Relaxed structures: AuGaSeTe

In AuGaSeTe, every Ga atom was replaced by Al or In. Each began in the structure of AuGaSeTe, and the atoms and the lattice relaxed within its symmetry.

AuGaSeTe (R3m), relaxed in PBEsol (VASP):
{"group": "R3m", "cell": {"a": 4.297, "c": 20.356}, "sites": [["Au", "3a", 0, 0, 0.0164], ["Ga", "3a", 0, 0, 0.4873], ["Se", "3a", 0, 0, 0.3704], ["Te", "3a", 0, 0, 0.8759]]}

AuInSeTe (R3m), relaxed in PBEsol (VASP):
{"group": "R3m", "cell": {"a": 4.387, "c": 21.298}, "sites": [["Au", "3a", 0, 0, 0.9792], ["In", "3a", 0, 0, 0.5153], ["Se", "3a", 0, 0, 0.6358], ["Te", "3a", 0, 0, 0.1197]]}

AuAlSeTe (R3m), held on the lattice of AuGaSeTe, relaxed in PBEsol (VASP):
{"group": "R3m", "cell": {"a": 4.297, "c": 20.355}, "sites": [["Al", "3a", 0, 0, 0.516], ["Au", "3a", 0, 0, 0.9761], ["Se", "3a", 0, 0, 0.6313], ["Te", "3a", 0, 0, 0.1266]]}
